Computed properties of Sn2CuO3 (P21/m)

Sn2CuO3 was modelled from Sn2ZnO3 (P21/m; itself made from SnO by substitution) by replacing Zn by Cu.

Method
VASP relaxed the cell in r2SCAN+rVV10, with PBE PAW potentials (O, Cu, Sn_d), a 520 eV cutoff, Gaussian smearing of 0.1 eV. That geometry also served for the hybrid HSE06 (VASP). A copy was also relaxed with rev-vdW-DF2 (VASP).

Computing times, on virtual CPUs of a shared Intel Xeon server
Method | k-points | One run
r2SCAN+rVV10 (VASP) | 5×7×4 | 12 min on 16 CPUs
rev-vdW-DF2 (VASP) | 5×7×4 | 2.7 min on 16 CPUs
HSE06 (VASP) | 3×4×2 | 23 min on 16 CPUs
One run is the wall time to compute the 12-atom cell from scratch, at fixed geometry with those k-points, plus any analysis of its bands, orbitals and charges, which differs between methods.

r2SCAN+rVV10 tends to overstate a metal's moments. The density of states is a broadened average over interpolated bands, and can be 20% or more from the value at the Fermi level itself. The spins were started parallel, and another order may lie lower.

Properties
Method | Formation energy (eV/atom) | Spin moment per atom (μB) | Volume per atom (Å³) | Density of states within 0.4 eV of E_F (states/eV per atom)
r2SCAN+rVV10 | −1.142 | 0.06 | 16.98 | 0.23
HSE06 | n/a | 0.16 | n/a | n/a
rev-vdW-DF2 | −1.131 | 0.04 | 17.92 | 0.24

It has no band gap in r2SCAN+rVV10, and the states at the Fermi level are mainly Cu d and O p.

Structure
data_Sn2CuO3
_symmetry_space_group_name_H-M 'P21/m'
_symmetry_Int_Tables_number 11
_cell_length_a 5.971
_cell_length_b 3.941
_cell_length_c 8.686
_cell_angle_alpha 90
_cell_angle_beta 94.39
_cell_angle_gamma 90
loop_
_atom_site_label
_atom_site_fract_x
_atom_site_fract_y
_atom_site_fract_z
O1 0.2326 0.75 0.232
O2 0.0941 0.25 0.4107
O3 0.425 0.25 0.0865
Cu1 0.1145 0.75 0.4304
Sn1 0.5723 0.75 0.1667
Sn2 0.0832 0.25 0.1617